Monoclinic K2Na2V2O5 from first principles

The starting structure is that of K4Fe2O5 (P21/c), with Fe replaced by V, and the K on one of its sites replaced by Na.

VASP relaxed the atoms and the lattice in PBE+U, with PBE PAW potentials (O, Na_pv, K_sv, V_pv), a 520 eV cutoff, Gaussian smearing of 0.05 eV, U = 3.25 eV on V d and 4×4×3 k-points along the computed cell's own vectors. r2SCAN was run once at that geometry, with no U, from the same starting spins. The spins are collinear and spin–orbit coupling is left out, so no moment has an orbital part. An atom's moment is the part within a sphere round it, so the atoms' moments needn't add up to the cell's. In a test, such moments on V to Ni lay typically 0.2 to 0.4 μB from measured ordered moments. In a test, a search of spin orders like the one below ended with antiparallel spins for three in four known antiferromagnets, and with parallel ones for seven in eight ferromagnets.

Computing times, on virtual CPUs of a shared Intel Xeon server
Method | k-points | Work | Runs | Total CPU time
PBE+U (VASP) | 4×4×3 | 1 cell of 22 atoms, relaxed | 6 | 4 h
r2SCAN (VASP) | 4×4×3 | 1 cell of 22 atoms, fixed geometry | 1 | 70 min
A total includes any relaxation, mostly from another method's geometry, and further runs for band edges, spin states, other properties or references, whose cells and meshes can differ.

The PBE+U formation energy is against the pure elements, each relaxed by the same method but with no U on V. It includes the fitted corrections of Wang et al. (2021) that the Materials Project uses: −0.687 eV for each O and −1.700 eV for each V. In a test on known compounds, such values lay typically 0.05 eV per atom from measured enthalpies, and over 0.18 in one case of ten. It doesn't show whether the crystal is stable against other compounds.

The crystal is monoclinic (P21/c). Its 22-atom cell in JSON:
{"lattice_angstrom": [[6.4035, 0.0, 0.0873], [0.0, 6.1189, 0.0], [-2.3189, 0.0, 9.316]], "species": ["O", "O", "O", "O", "O", "O", "O", "O", "O", "O", "Na", "Na", "Na", "Na", "K", "K", "K", "K", "V", "V", "V", "V"], "fractional": [[0.5987, 0.6476, 0.2209], [0.4013, 0.3524, 0.7791], [0.1165, 0.7747, 0.1202], [0.5987, 0.8524, 0.7209], [0.8835, 0.2747, 0.3798], [0.5, 0.0, 0.0], [0.8835, 0.2253, 0.8798], [0.4013, 0.1476, 0.2791], [0.5, 0.5, 0.5], [0.1165, 0.7253, 0.6202], [0.1041, 0.568, 0.3438], [0.1041, 0.932, 0.8438], [0.8959, 0.432, 0.6562], [0.8959, 0.068, 0.1562], [0.2582, 0.385, 0.0153], [0.7418, 0.615, 0.9847], [0.7418, 0.885, 0.4847], [0.2582, 0.115, 0.5153], [0.3968, 0.6121, 0.6623], [0.3968, 0.8879, 0.1623], [0.6032, 0.1121, 0.8377], [0.6032, 0.3879, 0.3377]]}

Spin moments in μB, in the same order of atoms:
PBE+U: 0.01 −0.01 0.01 −0.01 0.01 0.00 −0.01 0.01 0.00 −0.01 0.00 0.00 0.00 0.00 0.00 0.00 0.00 0.00 1.85 −1.85 1.85 −1.85
r2SCAN: 0.01 −0.01 0.01 −0.01 0.01 0.00 −0.01 0.01 0.00 −0.01 0.00 0.00 0.00 0.00 0.00 0.00 0.00 0.00 1.76 −1.76 1.76 −1.76

Property | Method and value
Net spin moment of the 22-atom cell | PBE+U gives 0.00 μB, r2SCAN gives 0.00 μB
Formation energy | PBE+U gives −1.996 eV/atom
Volume | PBE+U gives 16.65 Å³ per atom

In PBE+U the state given has antiparallel spins that cancel, and a gap at the computed k-points. Its spins started with sizes of 3 μB on V. The crystal was first relaxed from a start with parallel spins, and two other patterns of signs were then tried at that geometry. The lower lay 22 meV per atom of V below the first state, so it was relaxed in its turn and is the one given. The first had parallel spins, with a net moment of 8.00 μB for this cell. An order that wasn't tried may lie lower. The relaxation kept the symmetry of the atoms and their starting spins. Any distortions of under 0.02 Å were then averaged out.